Relaxed structures: CaCo2Ge2

Films of CaCo2Ge2 with (101) faces were cut to different thicknesses. Each has the bulk's composition, and bare surfaces. Indices refer to the conventional cell of the ordered crystal (I4/mmm). The in-plane lattice was held at the bulk's, and all atoms relaxed.

CaCo2Ge2 (I4/mmm), relaxed in PBE (GPAW):
{"group": "I4/mmm", "cell": {"a": 3.978, "c": 10.374}, "sites": [["Ca", "2a", 0, 0, 0], ["Co", "4d", 0, 0.5, 0.25], ["Ge", "4e", 0, 0, 0.3686]]}

The (101) surface of CaCo2Ge2 (I4/mmm), 3.7 Å film, relaxed in PBE (GPAW):
5
Lattice="3.9779 0 0 -1.989 5.5551 0 0 0 15.7343" pbc="T T F"
Ge 1.989 1.116 6.146
Co 0 1.448 7.229
Ca 1.989 4.131 7.867
Co 1.989 1.259 8.506
Ge 0 1.591 9.588

The (101) surface of CaCo2Ge2 (I4/mmm), 7.4 Å film, relaxed in PBE (GPAW):
10
Lattice="3.9779 0 0 -1.989 5.5551 0 0 0 19.4453" pbc="T T F"
Ge 1.989 0.988 6.408
Co 0 1.314 7.288
Ca 1.989 4.023 7.635
Co 1.989 1.056 8.85
Ge 0 2.195 9.404
Ge 0 4.643 10.041
Co 0 0.227 10.595
Ca 1.989 2.815 11.811
Co 0 5.524 12.157
Ge 0 0.294 13.037

The (101) surface of CaCo2Ge2 (I4/mmm), 11.1 Å film, relaxed in PBE (GPAW):
15
Lattice="3.9779 0 0 -1.989 5.5551 0 0 0 23.1563" pbc="T T F"
Ge 1.989 1.082 6.341
Co 0 1.415 7.2
Ca 1.989 4.117 7.661
Co 1.989 1.047 8.801
Ge 0 2.193 9.339
Ge 0 4.719 10.187
Co 0 0.287 10.655
Ca 1.989 2.706 11.578
Co 0 5.126 12.502
Ge 0 0.693 12.97
Ge 0 3.22 13.817
Co 1.989 4.366 14.355
Ca 1.989 1.295 15.495
Co 0 3.998 15.956
Ge 1.989 4.331 16.816
